Relaxed structures: Pd3Sn

In Pd3Sn, one Pd atom in 24 was replaced by Al, Ga or Mo. All runs used one cell of 32 atoms, in which the atoms and the lattice relaxed.

Al substituting for Pd in Pd3Sn (Pm-3m), 1 in 24, relaxed in r2SCAN:
{"group": "P4/mmm", "cell": {"a": 8.068, "c": 7.879}, "sites": [["Al", "1a", 0, 0, 0], ["Pd", "1b", 0, 0, 0.5], ["Pd", "1c", 0.5, 0.5, 0], ["Pd", "1d", 0.5, 0.5, 0.5], ["Pd", "2e", 0, 0.5, 0.5], ["Pd", "2f", 0, 0.5, 0], ["Pd", "8s", 0, 0.2443, 0.235], ["Pd", "8t", 0.2482, 0.5, 0.255], ["Sn", "4j", 0.2618, 0.2618, 0], ["Sn", "4k", 0.246, 0.246, 0.5]]}

Al substituting for Pd in Pd3Sn (Pm-3m), 1 in 24, relaxed in PBEsol:
{"group": "P4/mmm", "cell": {"a": 8.014, "c": 7.828}, "sites": [["Al", "1a", 0, 0, 0], ["Pd", "1b", 0, 0, 0.5], ["Pd", "1c", 0.5, 0.5, 0], ["Pd", "1d", 0.5, 0.5, 0.5], ["Pd", "2e", 0, 0.5, 0.5], ["Pd", "2f", 0, 0.5, 0], ["Pd", "8s", 0, 0.2449, 0.236], ["Pd", "8t", 0.2483, 0.5, 0.255], ["Sn", "4j", 0.2616, 0.2616, 0], ["Sn", "4k", 0.246, 0.246, 0.5]]}

Ga substituting for Pd in Pd3Sn (Pm-3m), 1 in 24, relaxed in r2SCAN:
{"group": "P4/mmm", "cell": {"a": 8.064, "c": 7.894}, "sites": [["Ga", "1a", 0, 0, 0], ["Pd", "1b", 0, 0, 0.5], ["Pd", "1c", 0.5, 0.5, 0], ["Pd", "1d", 0.5, 0.5, 0.5], ["Pd", "2e", 0, 0.5, 0.5], ["Pd", "2f", 0, 0.5, 0], ["Pd", "8s", 0, 0.245, 0.2366], ["Pd", "8t", 0.2484, 0.5, 0.255], ["Sn", "4j", 0.262, 0.262, 0], ["Sn", "4k", 0.2463, 0.2463, 0.5]]}

Ga substituting for Pd in Pd3Sn (Pm-3m), 1 in 24, relaxed in PBEsol:
{"group": "P4/mmm", "cell": {"a": 8.01, "c": 7.841}, "sites": [["Ga", "1a", 0, 0, 0], ["Pd", "1b", 0, 0, 0.5], ["Pd", "1c", 0.5, 0.5, 0], ["Pd", "1d", 0.5, 0.5, 0.5], ["Pd", "2e", 0, 0.5, 0.5], ["Pd", "2f", 0, 0.5, 0], ["Pd", "8s", 0, 0.2455, 0.2374], ["Pd", "8t", 0.2485, 0.5, 0.2549], ["Sn", "4j", 0.2617, 0.2617, 0], ["Sn", "4k", 0.2463, 0.2463, 0.5]]}

Mo substituting for Pd in Pd3Sn (Pm-3m), 1 in 24, spin-polarized, relaxed in r2SCAN:
{"group": "P4/mmm", "cell": {"a": 8.03, "c": 8.006}, "sites": [["Mo", "1a", 0, 0, 0], ["Pd", "1b", 0, 0, 0.5], ["Pd", "1c", 0.5, 0.5, 0], ["Pd", "1d", 0.5, 0.5, 0.5], ["Pd", "2e", 0, 0.5, 0.5], ["Pd", "2f", 0, 0.5, 0], ["Pd", "8s", 0, 0.2488, 0.246], ["Pd", "8t", 0.2491, 0.5, 0.2523], ["Sn", "4j", 0.2568, 0.2568, 0], ["Sn", "4k", 0.2489, 0.2489, 0.5]]}

Mo substituting for Pd in Pd3Sn (Pm-3m), 1 in 24, spin-polarized, relaxed in PBEsol (doubtful):
{"group": "P4/mmm", "cell": {"a": 7.965, "c": 7.949}, "sites": [["Mo", "1a", 0, 0, 0], ["Pd", "1b", 0, 0, 0.5], ["Pd", "1c", 0.5, 0.5, 0], ["Pd", "1d", 0.5, 0.5, 0.5], ["Pd", "2e", 0, 0.5, 0.5], ["Pd", "2f", 0, 0.5, 0], ["Pd", "8s", 0, 0.2484, 0.2467], ["Pd", "8t", 0.2489, 0.5, 0.2518], ["Sn", "4j", 0.2554, 0.2554, 0], ["Sn", "4k", 0.2493, 0.2493, 0.5]]}
